Relaxed structures: PdPtCd4Zn2

In PdPtCd4Zn2, a fraction x of the Zn atoms was replaced by Mg. Every composition used one cell of 16 atoms with 4 of these sites, and the atoms and the lattice relaxed.

PdPtCd4Zn2 (Pmm2), relaxed in PBE:
{"group": "Pmm2", "cell": {"a": 3.066, "b": 4.579, "c": 10.22}, "sites": [["Cd", "1c", 0.5, 0, 0.1602], ["Cd", "1c", 0.5, 0, 0.6615], ["Cd", "1d", 0.5, 0.5, 0.3353], ["Cd", "1d", 0.5, 0.5, 0.8384], ["Pd", "1b", 0, 0.5, 0.0776], ["Pt", "1b", 0, 0.5, 0.5755], ["Zn", "1a", 0, 0, 0.4254], ["Zn", "1a", 0, 0, 0.926]]}

PdPtCd4Mg2 (Pmm2), relaxed in PBE:
{"group": "Pmm2", "cell": {"a": 3.142, "b": 4.692, "c": 10.247}, "sites": [["Cd", "1a", 0, 0, 0.1653], ["Cd", "1a", 0, 0, 0.6651], ["Cd", "1b", 0, 0.5, 0.3331], ["Cd", "1b", 0, 0.5, 0.8344], ["Mg", "1c", 0.5, 0, 0.4246], ["Mg", "1c", 0.5, 0, 0.9255], ["Pd", "1d", 0.5, 0.5, 0.0775], ["Pt", "1d", 0.5, 0.5, 0.5745]]}
